Relaxed structures: Al3B5N8

Hydrostatic pressure was applied to Al3B5N8. The atoms and the lattice relaxed at each pressure.

Al3B5N8 (Imm2), at 1.5 GPa, relaxed in rev-vdW-DF2 (VASP):
{"group": "Imm2", "cell": {"a": 2.698, "b": 23.945, "c": 4.844}, "sites": [["Al", "2b", 0, 0.5, 0.724], ["Al", "4d", 0, 0.1199, 0.9736], ["B", "2a", 0, 0, 0.7186], ["B", "4d", 0, 0.2484, 0.6479], ["B", "4d", 0, 0.3753, 0.9758], ["N", "2a", 0, 0, 0.4356], ["N", "2b", 0, 0.5, 0.3606], ["N", "4d", 0, 0.1312, 0.6133], ["N", "4d", 0, 0.2504, 0.3122], ["N", "4d", 0, 0.3884, 0.6912]]}

Al3B5N8 (Imm2), at 3 GPa, relaxed in rev-vdW-DF2 (VASP):
{"group": "Imm2", "cell": {"a": 2.693, "b": 23.301, "c": 4.841}, "sites": [["Al", "2b", 0, 0.5, 0.2777], ["Al", "4d", 0, 0.1208, 0.0267], ["B", "2a", 0, 0, 0.2833], ["B", "4d", 0, 0.2478, 0.35], ["B", "4d", 0, 0.3747, 0.0245], ["N", "2a", 0, 0, 0.5658], ["N", "2b", 0, 0.5, 0.6411], ["N", "4d", 0, 0.1322, 0.3871], ["N", "4d", 0, 0.2506, 0.6856], ["N", "4d", 0, 0.3883, 0.3089]]}

Al3B5N8 (Imm2), at 4.5 GPa, relaxed in rev-vdW-DF2 (VASP):
{"group": "Imm2", "cell": {"a": 2.688, "b": 22.763, "c": 4.839}, "sites": [["Al", "2a", 0, 0, 0.2783], ["Al", "4d", 0, 0.3781, 0.0257], ["B", "2b", 0, 0.5, 0.2841], ["B", "4d", 0, 0.1259, 0.0237], ["B", "4d", 0, 0.2528, 0.3511], ["N", "2a", 0, 0, 0.6418], ["N", "2b", 0, 0.5, 0.5661], ["N", "4d", 0, 0.1119, 0.308], ["N", "4d", 0, 0.2493, 0.6866], ["N", "4d", 0, 0.3669, 0.3865]]}
